Crystal record: Mn5CrO8 (P1)

The starting structure is Materials Project mp-1221988.

Method
VASP relaxed the atoms and the lattice in PBE+U, with PBE PAW potentials (O, Cr_pv, Mn_pv), a 520 eV cutoff, Gaussian smearing of 0.05 eV, U = 3.7 eV on Cr d, U = 3.9 eV on Mn d and 5×5×5 k-points along the computed cell's own vectors. r2SCAN was run once at that geometry, with no U, from the same starting spins. Its potential for Cr has the 3p shell in the core. The spins are collinear and spin–orbit coupling is left out, so no moment has an orbital part. An atom's moment is the part within a sphere round it, so the atoms' moments needn't add up to the cell's. In a test, such moments on V to Ni lay typically 0.2 to 0.4 μB from measured ordered moments. In a test, a search of spin orders like the one below ended with antiparallel spins for three in four known antiferromagnets, and with parallel ones for seven in eight ferromagnets.

Computing times, on virtual CPUs of a shared Intel Xeon server
Method | k-points | Work | Runs | Total CPU time
PBE+U (VASP) | 5×5×5 | 1 cell of 14 atoms, relaxed | 8 | 2.1 h
r2SCAN (VASP) | 5×5×5 | 1 cell of 14 atoms, fixed geometry | 1 | 57 min
A total includes any relaxation, mostly from another method's geometry, and further runs for band edges, spin states, other properties or references, whose cells and meshes can differ.

The relaxed crystal lies within 0.1 Å of the higher symmetry P-1. In a test of crystals so near a higher symmetry, about one in twenty had stopped over 1 meV per atom short of its minimum. The PBE+U formation energy is against the pure elements, each relaxed by the same method but with no U on Cr or Mn. It includes the fitted corrections of Wang et al. (2021) that the Materials Project uses: −0.687 eV for each O, −1.999 eV for each Cr and −1.668 eV for each Mn. In a test on known compounds, such values lay typically 0.05 eV per atom from measured enthalpies, and over 0.18 in one case of ten. It doesn't show whether the crystal is stable against other compounds.

Structure
The crystal is triclinic, P1 (No. 1), with a = 5.923 Å, b = 5.952 Å, c = 6.184 Å, α = 117.7°, β = 118.1°, γ = 90.8°. These and the sites are of the conventional cell, and the computed one has 14 atoms.

Element | Site | Position | Spin moment in PBE+U (μB) | Spin moment in r2SCAN (μB)
O | 1a | 0.2232, 0.7013, 0.4489 | 0.01 | 0.01
O | 1a | 0.2465, 0.2852, 0.4978 | 0.04 | 0.06
O | 1a | 0.7510, 0.7164, 0.5024 | 0.04 | 0.04
O | 1a | 0.7749, 0.2993, 0.5508 | 0.01 | 0.00
O | 1a | 0.2313, 0.2519, 0.0149 | −0.04 | −0.03
O | 1a | 0.7832, 0.2452, 0.0117 | 0.03 | 0.06
O | 1a | 0.2181, 0.7528, 0.9869 | 0.02 | 0.03
O | 1a | 0.7708, 0.7467, 0.9854 | −0.05 | −0.07
Cr | 1a | 0.0003, 0.4989, 0.9994 | −2.92 | −2.85
Mn | 1a | 0.6281, 0.8841, 0.2546 | −4.56 | −4.42
Mn | 1a | 0.3732, 0.1173, 0.7455 | 4.56 | 4.43
Mn | 1a | 0.0014, 0.9992, 0.0009 | 3.86 | 3.73
Mn | 1a | 0.4992, 0.5011, 0.5009 | −3.89 | −3.76
Mn | 1a | 0.9986, 0.5006, 0.4998 | 3.86 | 3.74

Results
Property | Method and value
Net spin moment of the 14-atom cell | PBE+U gives 1.00 μB, r2SCAN gives 1.00 μB
Formation energy | PBE+U gives −2.113 eV/atom
Volume | PBE+U gives 11.61 Å³ per atom

In PBE+U the state given has antiparallel spins that don't cancel, and a gap at the computed k-points. Its spins started with sizes of 4 μB on Cr and 5 μB on Mn. The crystal was first relaxed from a start with parallel spins, and two other patterns of signs were then tried at that geometry. The lower lay 13 meV per atom of Cr or Mn below the first state, so it was relaxed in its turn and is the one given. The first had parallel spins, with a net moment of 25.00 μB for this cell. An order that wasn't tried may lie lower. The relaxation kept the symmetry of the atoms and their starting spins. Any distortions of under 0.02 Å were then averaged out. The crystal started in the space group C2/m and ended in P1. That change may belong to this one state at 0 K, and need not be seen in a sample.